Relaxed structures from a DFT study of interstitial O in GaP (F-43m)

They can include metastable forms, forms that only their symmetry keeps from distorting, and reference structures, such as a clean host or a free molecule. Many lattices were held, and may come from another functional.

A supercell with the defect (32 Ga, 1 O and 32 P atoms, charge -2), relaxed in r2SCAN:
65
Lattice="0 10.9335 0 -10.9335 0 0 0 0 10.9335" pbc="T T T"
Ga -2.78 2.744 0.01
Ga -5.492 5.442 0.028
Ga -0.01 5.513 0.01
Ga -8.19 8.155 0.01
Ga -2.708 8.227 0.027
Ga -5.421 10.924 0.01
P -6.891 4.044 1.309
P -1.309 9.625 1.309
P -4.1 1.367 1.399
P -1.366 4.1 1.366
P -9.567 6.834 1.399
P -4.1 6.834 1.361
P -6.835 9.569 1.366
P -9.567 1.367 1.503
Ga -5.492 2.762 2.708
Ga -8.173 5.442 2.708
Ga -2.736 5.47 2.736
Ga -5.464 8.198 2.736
Ga -0.027 8.227 2.708
Ga -2.708 10.907 2.708
Ga -0.01 2.744 2.779
Ga -8.19 10.924 2.779
P -6.801 1.367 4.1
P -1.399 1.367 4.1
P -9.567 4.133 4.1
P -4.1 4.096 4.1
P -6.839 6.834 4.1
P -1.361 6.834 4.1
P -9.567 9.536 4.1
P -4.1 9.573 4.1
Ga -8.19 2.744 5.421
Ga -0.01 10.924 5.421
Ga -2.708 2.762 5.492
Ga -0.028 5.442 5.492
Ga -5.464 5.47 5.464
Ga -8.173 8.227 5.492
Ga -2.736 8.198 5.464
Ga -5.493 10.907 5.492
P -9.567 1.367 6.698
P -4.1 1.367 6.801
P -6.835 4.1 6.834
P -9.567 6.834 6.801
P -4.1 6.834 6.839
P -1.366 9.569 6.835
P -1.309 4.044 6.891
P -6.891 9.625 6.891
Ga -5.421 2.744 8.19
Ga -2.708 5.442 8.173
Ga -8.19 5.513 8.19
Ga -5.493 8.227 8.173
Ga -0.01 8.155 8.19
Ga -2.779 10.924 8.19
Ga -8.384 0.184 8.383
Ga -10.75 2.551 8.383
O -9.567 1.367 9.567
P -6.698 1.367 9.567
P -1.503 1.367 9.567
P -4.1 4.133 9.567
P -9.567 4.237 9.567
P -6.801 6.834 9.567
P -1.399 6.834 9.567
P -9.567 9.432 9.567
P -4.1 9.536 9.567
Ga -8.384 2.55 10.75
Ga -10.75 0.184 10.75

A supercell with the defect (108 Ga, 1 O and 108 P atoms, charge -2), relaxed in r2SCAN:
217
Lattice="0 16.4002 0 -16.4002 0 0 0 0 16.4002" pbc="T T T"
Ga -5.465 -0.001 0.001
Ga -8.202 2.734 0.001
Ga -2.782 2.744 0.01
Ga -10.966 5.434 0.032
Ga -0.01 5.515 0.01
Ga -13.667 8.198 0.001
Ga -8.203 8.197 0.005
Ga -5.463 10.937 0.004
Ga -0.001 10.935 0.001
Ga -13.656 13.619 0.01
Ga -2.7 13.7 0.029
Ga -10.885 16.39 0.01
P -12.362 4.038 1.307
P -1.303 15.098 1.302
P -9.553 1.372 1.389
P -4.114 1.362 1.388
P -6.833 4.103 1.37
P -1.363 4.096 1.363
P -15.029 6.848 1.389
P -9.572 6.828 1.364
P -4.101 6.834 1.369
P -12.298 9.567 1.37
P -6.833 9.567 1.369
P -1.369 9.566 1.369
P -15.039 12.286 1.388
P -9.566 12.299 1.369
P -4.094 12.306 1.363
P -12.304 15.037 1.363
P -6.834 15.031 1.369
P -15.033 1.367 1.508
Ga -8.194 0.003 2.741
Ga -5.473 2.73 2.741
Ga -10.965 2.763 2.702
Ga -13.637 5.435 2.702
Ga -8.206 5.466 2.734
Ga -2.726 5.459 2.726
Ga -16.397 8.206 2.741
Ga -10.934 8.194 2.734
Ga -5.466 8.2 2.734
Ga -13.67 10.927 2.741
Ga -8.2 10.934 2.734
Ga -2.733 10.94 2.733
Ga -10.941 13.674 2.726
Ga -5.46 13.667 2.733
Ga -0.029 13.7 2.7
Ga -2.7 16.371 2.7
Ga -0.01 2.744 2.782
Ga -13.656 16.39 2.782
P -12.278 1.372 4.115
P -6.834 1.367 4.111
P -1.388 1.362 4.114
P -15.028 4.122 4.115
P -9.572 4.097 4.096
P -4.101 4.102 4.101
P -12.303 6.828 4.096
P -6.835 6.834 4.1
P -1.369 6.834 4.101
P -15.034 9.567 4.111
P -9.567 9.566 4.1
P -4.1 9.568 4.1
P -12.298 12.299 4.101
P -6.832 12.3 4.1
P -1.363 12.306 4.094
P -15.039 15.012 4.114
P -9.566 15.031 4.101
P -4.094 15.037 4.094
Ga -10.926 0.003 5.473
Ga -0.001 -0.001 5.465
Ga -13.666 2.734 5.465
Ga -8.203 2.736 5.465
Ga -2.741 2.73 5.473
Ga -16.397 5.474 5.473
Ga -10.934 5.466 5.461
Ga -5.466 5.467 5.466
Ga -13.664 8.197 5.465
Ga -8.201 8.199 5.467
Ga -2.734 8.2 5.466
Ga -10.933 10.934 5.466
Ga -5.466 10.934 5.466
Ga -0.004 10.937 5.463
Ga -13.67 13.659 5.473
Ga -8.2 13.666 5.466
Ga -2.733 13.667 5.46
Ga -5.463 16.396 5.463
P -15.034 1.367 6.834
P -9.556 1.366 6.834
P -4.112 1.367 6.833
P -12.298 4.102 6.835
P -6.834 4.102 6.834
P -1.37 4.103 6.833
P -15.034 6.844 6.834
P -9.567 6.833 6.833
P -4.1 6.834 6.835
P -12.298 9.566 6.834
P -6.833 9.567 6.833
P -1.369 9.567 6.833
P -15.034 12.289 6.833
P -9.567 12.3 6.835
P -4.1 12.3 6.832
P -12.298 15.03 6.833
P -6.833 15.032 6.833
P -1.369 15.031 6.834
Ga -13.667 -0.001 8.202
Ga -2.741 0.003 8.194
Ga -10.927 2.729 8.195
Ga -5.465 2.736 8.203
Ga -0.001 2.734 8.202
Ga -13.671 5.473 8.195
Ga -8.201 5.467 8.201
Ga -2.734 5.466 8.206
Ga -10.933 8.199 8.201
Ga -5.467 8.199 8.201
Ga -0.005 8.197 8.203
Ga -13.664 10.936 8.203
Ga -8.201 10.933 8.201
Ga -2.734 10.934 8.2
Ga -16.397 13.659 8.194
Ga -10.934 13.667 8.206
Ga -5.466 13.666 8.2
Ga -8.203 16.396 8.203
P -12.279 1.361 9.553
P -6.834 1.366 9.556
P -1.389 1.372 9.553
P -15.04 4.121 9.553
P -9.567 4.101 9.567
P -4.096 4.097 9.572
P -12.299 6.834 9.567
P -6.833 6.833 9.567
P -1.364 6.828 9.572
P -15.034 9.566 9.556
P -9.567 9.567 9.567
P -4.1 9.566 9.567
P -12.303 12.304 9.572
P -6.835 12.3 9.567
P -1.369 12.299 9.566
P -15.029 15.011 9.553
P -9.572 15.036 9.572
P -4.101 15.031 9.566
Ga -5.473 0.003 10.926
Ga -13.658 2.742 10.887
Ga -8.195 2.729 10.927
Ga -10.942 5.458 10.942
Ga -5.462 5.466 10.934
Ga -13.671 8.205 10.927
Ga -8.201 8.199 10.933
Ga -2.734 8.194 10.934
Ga -16.397 10.927 10.926
Ga -10.934 10.939 10.934
Ga -5.466 10.934 10.933
Ga -8.206 13.667 10.934
Ga -2.726 13.674 10.941
Ga -0.01 16.39 10.885
Ga -2.702 2.763 10.965
Ga -0.032 5.434 10.966
Ga -13.637 13.698 10.965
Ga -10.966 16.369 10.966
P -15.034 1.366 12.161
P -9.553 1.361 12.279
P -4.115 1.372 12.278
P -12.305 4.095 12.305
P -6.835 4.102 12.298
P -15.04 6.847 12.279
P -9.567 6.834 12.299
P -4.096 6.828 12.303
P -12.298 9.565 12.298
P -6.834 9.566 12.298
P -1.37 9.567 12.298
P -15.028 12.285 12.278
P -9.572 12.304 12.303
P -4.101 12.299 12.298
P -6.833 15.03 12.298
P -1.363 15.037 12.304
P -1.307 4.038 12.362
P -12.362 15.093 12.362
Ga -2.702 5.435 13.637
Ga -10.965 13.698 13.637
Ga -8.202 -0.001 13.667
Ga -10.887 2.742 13.658
Ga -5.465 2.734 13.666
Ga -13.658 5.513 13.658
Ga -8.195 5.473 13.671
Ga -10.927 8.205 13.671
Ga -5.465 8.197 13.664
Ga -0.001 8.198 13.667
Ga -13.666 10.935 13.666
Ga -8.203 10.936 13.664
Ga -2.741 10.927 13.67
Ga -0.01 13.619 13.656
Ga -5.473 13.659 13.67
Ga -2.782 16.39 13.656
Ga -13.853 0.185 13.853
Ga -16.216 2.547 13.853
O -15.034 1.366 15.034
P -12.161 1.366 15.034
P -6.834 1.367 15.034
P -1.508 1.367 15.033
P -9.553 4.121 15.04
P -4.115 4.122 15.028
P -15.034 4.239 15.034
P -12.279 6.847 15.04
P -6.834 6.844 15.034
P -1.389 6.848 15.028
P -15.034 9.566 15.034
P -9.556 9.566 15.034
P -4.112 9.567 15.034
P -12.278 12.285 15.028
P -6.834 12.289 15.034
P -1.388 12.286 15.039
P -15.033 14.892 15.033
P -9.553 15.011 15.028
P -4.114 15.012 15.039
Ga -16.212 0.188 16.212
Ga -13.853 2.547 16.216
Ga -5.473 5.474 16.397
Ga -2.741 8.206 16.397
Ga -10.926 10.927 16.397
Ga -8.194 13.659 16.397

A supercell with the defect (32 Ga, 1 O and 32 P atoms, charge -2), relaxed in HSE06 with r2SCAN's correction to the forces for the k-mesh:
65
Lattice="0 10.9251 0 -10.9251 0 0 0 0 10.9251" pbc="T T T"
Ga -2.778 2.74 0.011
Ga -5.49 5.435 0.029
Ga -0.011 5.507 0.011
Ga -8.185 8.147 0.011
Ga -2.707 8.218 0.029
Ga -5.418 10.914 0.011
P -6.887 4.038 1.307
P -1.308 9.617 1.308
P -4.097 1.365 1.398
P -1.366 4.096 1.365
P -9.56 6.828 1.398
P -4.097 6.828 1.361
P -6.829 9.56 1.365
P -9.56 1.365 1.5
Ga -5.49 2.758 2.706
Ga -8.167 5.435 2.706
Ga -2.735 5.464 2.735
Ga -5.461 8.19 2.735
Ga -0.029 8.218 2.707
Ga -2.707 10.896 2.707
Ga -0.011 2.74 2.778
Ga -8.185 10.914 2.778
P -6.797 1.365 4.097
P -1.398 1.365 4.097
P -9.56 4.128 4.097
P -4.097 4.091 4.097
P -6.834 6.828 4.097
P -1.361 6.828 4.097
P -9.56 9.527 4.097
P -4.097 9.564 4.097
Ga -8.185 2.74 5.418
Ga -0.011 10.914 5.418
Ga -2.706 2.758 5.49
Ga -0.029 5.435 5.49
Ga -5.461 5.464 5.461
Ga -8.167 8.219 5.49
Ga -2.735 8.19 5.461
Ga -5.49 10.896 5.49
P -9.56 1.365 6.695
P -4.097 1.365 6.797
P -6.829 4.096 6.829
P -9.56 6.828 6.797
P -4.097 6.828 6.834
P -1.365 9.56 6.829
P -1.307 4.038 6.887
P -6.887 9.618 6.887
Ga -5.418 2.74 8.185
Ga -2.706 5.435 8.167
Ga -8.185 5.507 8.185
Ga -0.011 8.147 8.185
Ga -5.49 8.219 8.167
Ga -2.778 10.914 8.185
Ga -8.379 0.182 8.379
Ga -10.743 2.546 8.379
O -9.561 1.364 9.561
P -6.695 1.365 9.56
P -1.5 1.365 9.56
P -4.097 4.128 9.56
P -9.56 4.23 9.56
P -6.797 6.828 9.56
P -1.398 6.828 9.56
P -9.56 9.425 9.56
P -4.097 9.527 9.56
Ga -10.743 0.182 10.743
Ga -8.379 2.546 10.742

A supercell with the defect (32 Ga, 1 O and 32 P atoms, charge -2), relaxed in PBEsol with r2SCAN's correction to the forces for the k-mesh:
65
Lattice="0 10.9486 0 -10.9486 0 0 0 0 10.9486" pbc="T T T"
Ga -2.788 2.747 0.012
Ga -5.503 5.446 0.033
Ga -0.012 5.521 0.012
Ga -8.202 8.161 0.012
Ga -2.711 8.238 0.031
Ga -5.427 10.936 0.012
P -6.909 4.04 1.304
P -1.301 9.648 1.301
P -4.106 1.368 1.404
P -1.367 4.104 1.367
P -9.58 6.842 1.404
P -4.105 6.844 1.362
P -6.845 9.581 1.367
P -9.58 1.368 1.505
Ga -5.503 2.765 2.712
Ga -8.183 5.446 2.712
Ga -2.741 5.475 2.741
Ga -5.473 8.208 2.741
Ga -0.031 8.238 2.711
Ga -2.711 10.918 2.711
Ga -0.012 2.747 2.787
Ga -8.202 10.936 2.787
P -6.808 1.368 4.106
P -1.404 1.369 4.106
P -9.58 4.14 4.106
P -4.106 4.1 4.106
P -6.849 6.843 4.106
P -1.362 6.844 4.105
P -9.58 9.545 4.106
P -4.105 9.586 4.105
Ga -8.202 2.746 5.428
Ga -0.012 10.936 5.427
Ga -2.712 2.765 5.503
Ga -0.033 5.446 5.503
Ga -5.474 5.475 5.474
Ga -8.183 8.236 5.503
Ga -2.741 8.208 5.473
Ga -5.503 10.916 5.503
P -9.581 1.368 6.708
P -4.106 1.368 6.808
P -6.845 4.104 6.845
P -9.58 6.842 6.808
P -4.106 6.843 6.849
P -1.367 9.581 6.845
P -1.304 4.04 6.909
P -6.909 9.644 6.909
Ga -5.428 2.746 8.202
Ga -2.712 5.446 8.183
Ga -8.202 5.521 8.202
Ga -5.503 8.236 8.183
Ga -0.012 8.161 8.202
Ga -2.787 10.936 8.202
Ga -8.391 0.176 8.391
Ga -10.772 2.558 8.391
O -9.581 1.368 9.581
P -6.708 1.368 9.58
P -1.505 1.368 9.58
P -4.107 4.14 9.58
P -9.581 4.241 9.58
P -6.809 6.842 9.58
P -1.404 6.842 9.58
P -9.58 9.444 9.58
P -4.106 9.545 9.58
Ga -10.771 0.178 10.771
Ga -8.391 2.557 10.772
